Orthorhombic Tm2Fe3Al9 from first principles

The starting structure is that of Nd2Co3Al9 (Cmcm), with Nd replaced by Tm, and Co replaced by Fe.

VASP relaxed the atoms and the lattice in PBE, with PBE PAW potentials (Al, Fe_pv, Tm_3), a 520 eV cutoff, Gaussian smearing of 0.1 eV and 4×4×3 k-points along the computed cell's own vectors. The spins are collinear and spin–orbit coupling is left out, so no moment has an orbital part. An atom's moment is the part within a sphere round it, so the atoms' moments needn't add up to the cell's. In a test, such moments on V to Ni lay typically 0.2 to 0.4 μB from measured ordered moments. In a test, a search of spin orders like the one below ended with antiparallel spins for three in four known antiferromagnets, and with parallel ones for seven in eight ferromagnets.

Computing times, on virtual CPUs of a shared server
Method | k-points | Work | Runs | Total CPU time
PBE (VASP) | 4×4×3 | 1 cell of 28 atoms, relaxed | 3 | 3.4 h
A total includes any relaxation, mostly from another method's geometry, and further runs for band edges, spin states, other properties or references, whose cells and meshes can differ.

The 4f electrons of Tm are frozen in the core, as in Tm³⁺, so no computed moment includes theirs. By Hund's rules the free ion has 7 μB, from spin and orbit together, and a crystal's field can lower that. The PBE formation energy is against the pure elements, each relaxed by the same method, and has no fitted corrections. In a test on known compounds, such values lay typically 0.05 eV per atom from measured enthalpies, and over 0.18 in one case of ten. It doesn't show whether the crystal is stable against other compounds.

The crystal is orthorhombic, Cmcm (No. 63), with a = 12.670 Å, b = 7.494 Å, c = 9.349 Å. These and the sites are of the conventional cell, and the computed one has 28 atoms.

Element | Site | Position | Spin moment in PBE, without the 4f electrons of Tm (μB)
Al | 16h | 0.1689, 0.1693, 0.0706 | 0.00
Al | 4c | 0, 0.1272, 1/4 | −0.01
Al | 8f | 0, 0.6657, 0.0394 | 0.00
Al | 8g | 0.1104, 0.4484, 1/4 | 0.00
Fe | 8e | 0.3281, 0, 0 | 0.30
Fe | 4a | 0, 0, 0 | 1.03
Tm | 8g | 0.3416, 0.3350, 1/4 | −0.03

Net spin moment of the 28-atom cell, without the 4f electrons of Tm: PBE gives 3.17 μB
Formation energy: PBE gives −0.414 eV/atom
Volume: PBE gives 15.85 Å³ per atom

In PBE the state given has parallel spins, and no gap or one of under 0.1 eV. Its spins started with sizes of 3 μB on Fe. The crystal was first relaxed from a start with parallel spins, and one other pattern of signs was then tried at that geometry. The first state is the one given. The other had antiparallel spins that cancel, and lay within 1 meV per atom of Fe of it, above or below. So small a difference leaves the true order open. The relaxation kept the symmetry of the atoms and their starting spins. Any distortions of under 0.02 Å were then averaged out.